Computed properties of Nb3Mo4 (R-3)

The starting structure is a calculated one from the Alexandria database (agm003290225).

How was it computed?
The geometry is from r2SCAN (our DFT code, 500 eV cutoff) under symmetry constraints. Single-point runs followed with the hybrid HSE06 (our DFT code). Values from PBEsol (our DFT code) and the machine-learned potential MACE-MPA-0 follow a separate relaxation.

Computing times, on virtual CPUs of a shared AMD EPYC server
Method | k-points | One run
r2SCAN (our DFT code) | 7×7×7 | 68 s on 4 CPUs
r2SCAN (VASP) | 7×7×7 | not given
PBEsol (our DFT code) | 7×7×7 | 44 s on 2 CPUs
SCAN+rVV10 (VASP) | 7×7×7 | not given
r2SCAN+SOC (our DFT code) | 7×7×7 | 93 s on 6 CPUs
HSE06 (our DFT code) | 7×7×7 | 61 s on 16 CPUs
MACE-MPA-0 | n/a | under 1 s on 1 CPU
One run is the wall time to compute the 14-atom cell from scratch, at fixed geometry with those k-points, plus any analysis of its bands, orbitals and charges, which differs between methods.

HSE06 tends to make a metal's bands too wide and its moments too large, so a GGA is often nearer to measurement. The density of states is a broadened average over interpolated bands, and can be 20% or more from the value at the Fermi level itself. The k-mesh alone can make changes of about 3% in the density of states, so its trend here is hardly resolved.

Where are the atoms?
The crystal is trigonal (R-3). Its primitive cell in POSCAR format:
Nb3Mo4
1.0
6.0011 3.4647 1.8542
-6.0011 3.4647 1.8542
0 -6.9295 1.8542
Nb Mo
6 8
Direct
0.0713 0.6433 0.7854
0.9287 0.3567 0.2146
0.6433 0.7854 0.0713
0.3567 0.2146 0.9287
0.7854 0.0713 0.6433
0.2146 0.9287 0.3567
0 0 0
0.5 0.5 0.5
0.5703 0.145 0.2868
0.4297 0.855 0.7132
0.145 0.2868 0.5703
0.855 0.7132 0.4297
0.2868 0.5703 0.145
0.7132 0.4297 0.855

What does the calculation predict?
Property | r2SCAN | PBEsol | MACE-MPA-0 | HSE06
Formation energy (eV/atom) | −0.125 | −0.120 | −0.111 | n/a
Bulk modulus (GPa) | n/a | 239 | 265 | n/a
Density of states within 0.4 eV of E_F (states/eV per atom) | 0.60 | 0.61 | n/a | 0.51
Shear modulus (GPa) | n/a | 95 | 78 | n/a

What is known of its stability?
At 0 K, PBEsol finds no imaginary vibration at the zone centre.